BaMn4O8 (R-3m)

BaMn4O8 was modelled from CaMn4O8 (R-3m) by replacing Ca by Ba.

How was it computed?
The geometry is from PBEsol (VASP, 520 eV cutoff) under symmetry constraints. Single-point runs followed with MS2 (VASP). Values from the machine-learned potential SevenNet-l3i5 follow a separate relaxation.

Computing times, on virtual CPUs of a shared server
Method | k-points | One run
PBEsol (VASP) | 7×7×7 | 3.1 min on 8 CPUs
MS2 (VASP) | 7×7×7 | 25 min on 12 CPUs
SevenNet-l3i5 | n/a | under 1 s on 1 CPU
One run is the wall time to compute the 13-atom cell from scratch, at fixed geometry with those k-points, plus any analysis of its bands, orbitals and charges, which differs between methods.

A machine-learned potential finds that this structure, once disturbed, distorts and gains at least 25 meV per atom. The density of states is a broadened average over interpolated bands, and can be 20% or more from the value at the Fermi level itself. PBEsol often misses the gap of magnetic compounds like this one. The formation energy's elemental references include antiferromagnetic fcc Mn. Bulk BaMn4O8 was computed with parallel spins. At its relaxed geometry under PBEsol, one antiparallel start ends about 50 meV per magnetic atom higher, and no other order was tried.

Where are the atoms?
The crystal is trigonal (R-3m). Its primitive cell in POSCAR format:
BaMn4O8
1.0
-2.8142 1.6248 6.2618
0 -3.2495 6.2618
2.8142 1.6248 6.2618
O Ba Mn
8 1 4
Direct
0.279 0.7785 0.7785
0.2215 0.2215 0.721
0.721 0.2215 0.2215
0.2215 0.721 0.2215
0.2801 0.2801 0.2801
0.7199 0.7199 0.7199
0.7785 0.279 0.7785
0.7785 0.7785 0.279
0.5 0.5 0.5
0 0.5 0.5
0.5 0 0.5
0.5 0.5 0
0 0 0

What does the calculation predict?
Property | Method and value
Formation energy (eV/atom) | PBEsol gives −2.018
Spin moment per atom (μB) | PBEsol gives 0.77, MS2 gives 0.77
Volume per atom (Å³) | PBEsol gives 13.21, SevenNet-l3i5 gives 15.43
Density of states within 0.4 eV of E_F (states/eV per atom) | PBEsol gives 0.41, MS2 gives 0.18

It has no band gap in PBEsol, and the states at the Fermi level are mainly Mn d.

What is known of its stability?
At 0 K, SevenNet-l3i5 finds it unstable, with imaginary vibration at the zone centre (down to 30i cm⁻¹).